Relaxed structures: PbS

In a sheet of PbS, every Pb atom was replaced by Ge, Cd or Sn. Each began in the structure of PbS, and the atoms and the in-plane lattice relaxed within its symmetry.

A sheet of PbS, relaxed in PBEsol (VASP):
4
Lattice="0 4.1677 0 -4.1677 0 0 0 0 15.7191" pbc="T T F"
Pb -1.042 2.084 6.457
S -3.126 0 6.6
S -1.042 2.084 9.119
Pb -3.126 0 9.262

A sheet of PbS, relaxed in r2SCAN (GPAW):
4
Lattice="0 4.2108 0 -4.2108 0 0 0 0 15.7191" pbc="T T F"
Pb -1.053 2.105 6.424
S -3.158 0 6.64
S -1.053 2.105 9.079
Pb -3.158 0 9.295

A sheet of PbS, relaxed in vdW-DF2 (SIESTA):
4
Lattice="0 4.3898 0 -4.3898 0 0 0 0 15.7191" pbc="T T F"
Pb -1.097 2.195 6.389
S -3.292 0 6.527
S -1.097 2.195 9.192
Pb -3.292 0 9.33

A sheet of GeS, unstable to distortion according to a learned potential, relaxed in PBEsol (VASP):
4
Lattice="0 3.8293 0 -3.8293 0 0 0 0 15.3628" pbc="T T F"
S -2.872 0 6.494
Ge -0.957 1.915 6.517
Ge -2.872 0 8.846
S -0.957 1.915 8.869

A sheet of GeS, unstable to distortion according to a learned potential, relaxed in PBE (ABINIT):
4
Lattice="0 3.9055 0 -3.9055 0 0 0 0 15.3628" pbc="T T F"
S -2.929 0 6.493
Ge -0.976 1.953 6.497
Ge -2.929 0 8.866
S -0.976 1.953 8.87

A sheet of GeS, unstable to distortion according to a learned potential, relaxed in r2SCAN (GPAW):
4
Lattice="0 3.8744 0 -3.8744 0 0 0 0 15.3628" pbc="T T F"
S -2.906 0 6.54
Ge -0.969 1.937 6.482
S -0.969 1.937 8.823
Ge -2.906 0 8.881

A sheet of GeS, unstable to distortion according to a learned potential, relaxed in vdW-DF2 (SIESTA):
4
Lattice="0 4.1076 0 -4.1076 0 0 0 0 15.3628" pbc="T T F"
Ge -1.027 2.054 6.412
S -3.081 0 6.486
S -1.027 2.054 8.876
Ge -3.081 0 8.95

A sheet of CdS, unstable to distortion according to a learned potential, relaxed in PBEsol (VASP) (doubtful):
4
Lattice="0 3.7256 0 -3.7256 0 0 0 0 15.5768" pbc="T T F"
S -2.794 0 6.286
Cd -0.931 1.863 6.637
Cd -2.794 0 8.94
S -0.931 1.863 9.291

A sheet of CdS, unstable to distortion according to a learned potential, relaxed in PBE (ABINIT):
4
Lattice="0 3.7835 0 -3.7835 0 0 0 0 15.5768" pbc="T T F"
S -2.838 0 6.28
Cd -0.946 1.892 6.606
Cd -2.838 0 8.971
S -0.946 1.892 9.297

A sheet of CdS, unstable to distortion according to a learned potential, relaxed in r2SCAN (GPAW):
4
Lattice="0 3.7474 0 -3.7474 0 0 0 0 15.5768" pbc="T T F"
S -2.811 0 6.286
Cd -0.937 1.874 6.607
Cd -2.811 0 8.97
S -0.937 1.874 9.291

A sheet of CdS, unstable to distortion according to a learned potential, relaxed in vdW-DF2 (SIESTA):
4
Lattice="0 3.9179 0 -3.9179 0 0 0 0 15.5768" pbc="T T F"
S -2.938 0 6.258
Cd -0.979 1.959 6.565
Cd -2.938 0 9.012
S -0.979 1.959 9.319

A sheet of SnS, relaxed in PBEsol (VASP):
4
Lattice="0 4.0589 0 -4.0589 0 0 0 0 15.7456" pbc="T T F"
Sn -1.015 2.029 6.467
S -3.044 0 6.725
S -1.015 2.029 9.021
Sn -3.044 0 9.278

A sheet of SnS, relaxed in PBE (ABINIT):
4
Lattice="0 4.1394 0 -4.1394 0 0 0 0 15.7456" pbc="T T F"
Sn -1.035 2.07 6.465
S -3.105 0 6.705
S -1.035 2.07 9.041
Sn -3.105 0 9.28

A sheet of SnS, relaxed in r2SCAN (GPAW):
4
Lattice="0 4.078 0 -4.078 0 0 0 0 15.7456" pbc="T T F"
Sn -1.019 2.039 6.407
S -3.058 0 6.793
S -1.019 2.039 8.953
Sn -3.058 0 9.339

A sheet of SnS, relaxed in vdW-DF2 (SIESTA):
4
Lattice="0 4.3123 0 -4.3123 0 0 0 0 15.7456" pbc="T T F"
Sn -1.078 2.156 6.393
S -3.234 0 6.668
S -1.078 2.156 9.078
Sn -3.234 0 9.353

A sheet of SnS, held on the lattice of PbS, relaxed in PBEsol (VASP):
4
Lattice="0 4.1676 0 -4.1676 0 0 0 0 15.7191" pbc="T T F"
Sn -1.042 2.084 6.509
S -3.126 0 6.672
S -1.042 2.084 9.047
Sn -3.126 0 9.211

A sheet of SnS, held on the lattice of PbS, relaxed in PBE (ABINIT):
4
Lattice="0 4.2498 0 -4.2498 0 0 0 0 15.7191" pbc="T T F"
Sn -1.062 2.125 6.503
S -3.187 0 6.657
S -1.062 2.125 9.062
Sn -3.187 0 9.216

A sheet of SnS, held on the lattice of PbS, relaxed in r2SCAN (GPAW):
4
Lattice="0 4.2112 0 -4.2112 0 0 0 0 15.7191" pbc="T T F"
Sn -1.053 2.106 6.469
S -3.158 0 6.724
S -1.053 2.106 8.996
Sn -3.158 0 9.25

A sheet of SnS, held on the lattice of PbS, relaxed in vdW-DF2 (SIESTA):
4
Lattice="0 4.3904 0 -4.3904 0 0 0 0 15.7191" pbc="T T F"
Sn -1.098 2.195 6.414
S -3.293 0 6.636
S -1.098 2.195 9.083
Sn -3.293 0 9.305
